K2HF (P4/mmm)

K2HF was derived from Cs2HF (P4/mmm; itself made from CsF by substitution) by replacing Cs by K.

How was it computed?
Structure relaxed by PBEsol in the program VASP. Also run on that structure: r2SCAN (VASP) and all-electron PBE (FLEUR). Relaxed separately: the machine-learned potential PET-MAD-S 1.6.

Computing times, on virtual CPUs of a shared server
Method | k-points | One run
PBEsol (VASP) | 8×8×6 | not given
PBE (FLEUR) | 8×8×6 | 2.9 min on 1 CPU
r2SCAN (VASP) | 8×8×6 | not given
PET-MAD-S 1.6 | n/a | under 1 s on 1 CPU
One run is the wall time to compute the 4-atom cell from scratch, at fixed geometry with those k-points, plus any analysis of its bands, orbitals and charges, which differs between methods.

Where are the atoms?
data_K2HF
_symmetry_space_group_name_H-M 'P4/mmm'
_symmetry_Int_Tables_number 123
_cell_length_a 3.834
_cell_length_b 3.834
_cell_length_c 5.409
_cell_angle_alpha 90
_cell_angle_beta 90
_cell_angle_gamma 90
loop_
_atom_site_label
_atom_site_fract_x
_atom_site_fract_y
_atom_site_fract_z
H1 0.5 0.5 0
F1 0 0 0.5
K1 0 0 0
K2 0.5 0.5 0.5

What does the calculation predict?
Property | Method and value
Band gap (eV) | PBEsol gives 3.89, r2SCAN gives 4.54, PBE gives 4.10
Formation energy (eV/atom) | PBEsol gives −1.465, PET-MAD-S 1.6 gives −1.627
Volume per atom (Å³) | PBEsol gives 19.88, PET-MAD-S 1.6 gives 20.08
Bulk modulus (GPa) | PET-MAD-S 1.6 gives 24
Harmonic-mean hole mass (m_e) | PBE gives 1.22
Shear modulus (GPa) | PET-MAD-S 1.6 gives 16
Highest TO phonon at Γ (cm⁻¹) | PBEsol gives 654, PET-MAD-S 1.6 gives 666

In PBEsol the gap is nearly direct; the valence edge is mainly H s and K p; the conduction edge is mainly K s and K p.

What is known of its stability?
At 0 K, PBEsol finds no imaginary vibration at the zone centre.